MgTiSnO5 (Cmc21)

MgTiSnO5 was derived from MgTi2O5 (Cmcm) by replacing 50% of the Ti by Sn in an ordered pattern.

The geometry is from LDA (Quantum ESPRESSO, 60 Ry cutoff) under symmetry constraints. Single-point runs followed with r2SCAN (VASP). Values from the machine-learned potential SevenNet-l3i5 follow a separate relaxation.

Computing times, on virtual CPUs of a shared server
Method | k-points | One run
LDA (Quantum ESPRESSO) | 7×7×3 | 3.1 min on 8 CPUs
r2SCAN (VASP) | 7×7×3 | not given
SevenNet-l3i5 | n/a | 1 s on 1 CPU
One run is the wall time to compute the 16-atom cell from scratch, at fixed geometry with those k-points, plus any analysis of its bands, orbitals and charges, which differs between methods.

In LDA, the conduction edge lies off the points of symmetry and was only roughly located, which at times puts the electron mass 10% or more off.

The crystal is orthorhombic (Cmc21). Its primitive cell in extended XYZ format, in Å:
16
Lattice="1.9036 -4.9774 0 1.9036 4.9774 0 0 0 10.0585" pbc="T T T"
O 1.904 -1.915 0.621
O 1.904 1.927 9.414
O 1.904 1.915 5.651
O 1.904 -1.927 4.384
O 1.904 -4.373 1.104
O 1.904 4.62 8.88
O 1.904 2.749 2.555
O 1.904 -2.749 7.585
O 1.904 -4.62 3.851
O 1.904 4.373 6.133
Mg 1.904 -3.087 2.556
Mg 1.904 3.087 7.585
Sn 1.904 3.661 0.694
Sn 1.904 -3.661 5.723
Ti 1.904 -3.596 9.381
Ti 1.904 3.596 4.351

Property | Method and value
Band gap (eV) | LDA gives 3.06, r2SCAN gives 3.61
Formation energy (eV/atom) | LDA gives −2.766, SevenNet-l3i5 gives −2.413
Volume per atom (Å³) | LDA gives 11.91, SevenNet-l3i5 gives 12.62
Bulk modulus (GPa) | SevenNet-l3i5 gives 142
Harmonic-mean electron mass (m_e) | LDA gives 1.321, r2SCAN gives 1.451

In LDA the gap is nearly direct; the valence edge is mainly O p; the conduction edge is mainly Ti d.

At 0 K, SevenNet-l3i5 finds no imaginary vibration in a supercell of 64 atoms. Its LDA energy of mixing from MgTi2O5 and MgSn2O5 in the Cmcm structure is +31 meV/atom.